Crystal record: Sc4Mo2AsTe (Cmmm)

Sc4Mo2AsTe was modelled from Sc4Bi3Te (Cmmm) by replacing 33.3% of the Bi by As in an ordered pattern, then replacing Bi by Mo.

How was it computed?
Structure relaxed by PBEsol in our DFT code. Relaxed separately: the hybrid HSE06 (our DFT code) and the machine-learned potential PET-OMat-S.

Computing times, on virtual CPUs of a shared AMD EPYC server
Method | k-points | One run
PBEsol (our DFT code) | 5×5×9 | 30 s on 1 CPU
HSE06 (our DFT code) | 4×4×7 | 67 s on 2 CPUs
HISS (our DFT code) | 4×4×7 | 98 s on 2 CPUs
PET-OMat-S | n/a | under 1 s on 1 CPU
One run is the wall time to compute the 8-atom cell from scratch, at fixed geometry with those k-points, plus any analysis of its bands, orbitals and charges, which differs between methods.

The cell's proportions changed by 62% as it relaxed. A machine-learned potential finds that this structure, once disturbed, distorts and gains at least 528 meV per atom. HSE06 tends to make a metal's bands too wide and its moments too large, so a GGA is often nearer to measurement. The density of states is a broadened average over interpolated bands, and can be 20% or more from the value at the Fermi level itself.

What does the calculation predict?
Property | PBEsol | HSE06 | PET-OMat-S
Formation energy (eV/atom) | 0.134 | 0.231 | 0.131
Volume per atom (Å³) | 20.22 | 21.04 | 21.25
Density of states at E_F (states/eV per atom) | 1.13 | 1.01 | n/a
Highest phonon at Γ (cm⁻¹) | 272 | 267 | 276

It has no band gap in PBEsol, and the states at the Fermi level are mainly Mo d and Sc d. It has none in HSE06 or HISS either. LDA in the program GPAW has no result, as it didn't converge within the allowed steps. r2SCAN in our DFT code has no result, as it relaxes the crystal to another structure.

What is known of its stability?
At 0 K, PBEsol finds it unstable against strain. In PBEsol it is unstable against its elements.

Where are the atoms?
The crystal is orthorhombic (Cmmm). Its primitive cell in POSCAR format:
Sc4Mo2AsTe
1.0
4.8529 -5.6313 0
4.8529 5.6313 0
0 0 2.9599
Sc Te As Mo
4 1 1 2
Direct
0.2682 0.2682 0
0.7318 0.7318 0
0.7361 0.2639 0.5
0.2639 0.7361 0.5
0 0 0.5
0.5 0.5 0.5
0 0.5 0
0.5 0 0